Crystal record: IrRu6 (R-3m)

IrRu6 was modelled from IrCo6 (R-3m; itself made from Co by substitution) by replacing Co by Ru.

Method
Structure relaxed by r2SCAN in our DFT code. Also run on that structure: GAM (VASP). Relaxed separately: the machine-learned potential SevenNet-l3i5.

Computing times, on virtual CPUs of a shared AMD EPYC server
Method | k-points | One run
r2SCAN (our DFT code) | 16×16×16 | 3.5 min on 2 CPUs
r2SCAN (VASP) | 16×16×16 | not given
GAM (VASP) | 16×16×16 | not given
r2SCAN (our DFT code, second run) | 16×16×16 | 2.3 min on 2 CPUs
SevenNet-l3i5 | n/a | under 1 s on 1 CPU
PBEsol+DMFT (w2dynamics) | 14×14×14 | not given
One run is the wall time to compute the 7-atom cell from scratch, at fixed geometry with those k-points, plus any analysis of its bands, orbitals and charges, which differs between methods. DMFT's k-points and times are for primitive cells, which can have fewer atoms, and one run covers its bands and all the iterations of its loop.

GAM is a nonseparable gradient functional of the Minnesota family, made for molecules, including those with transition metals. The density of states is a broadened average over interpolated bands, and can be 20% or more from the value at the Fermi level itself.

Structure
Trigonal, R-3m (No. 166, hexagonal axes), with a = 2.682 Å, c = 46.013 Å
Ru 6c (0, 0, 0.2849), 6c (0, 0, 0.4287), 6c (0, 0, 0.1429)
Ir 3a (0, 0, 0)

Stability
At 0 K, SevenNet-l3i5 finds no imaginary vibration at the zone centre. In r2SCAN it is unstable against its elements.

Properties
Formation energy (eV/atom): r2SCAN gives 0.083, SevenNet-l3i5 gives 0.068
Volume per atom (Å³): r2SCAN gives 13.65, SevenNet-l3i5 gives 14.02
Bulk modulus (GPa): SevenNet-l3i5 gives 334
Density of states at E_F (states/eV per atom): r2SCAN gives 1.00, GAM gives 1.09

It has no band gap in r2SCAN, and the states at the Fermi level are mainly Ru d. Dynamical mean-field theory (PBEsol+DMFT in w2dynamics; U = 4.7 eV and J = 0.62 eV on Ru d) describes the paramagnet at 600 K. Such results depend on U and J. The paramagnet is a Fermi liquid. It has a mass enhancement of 1.2 and no large unscreened d moment.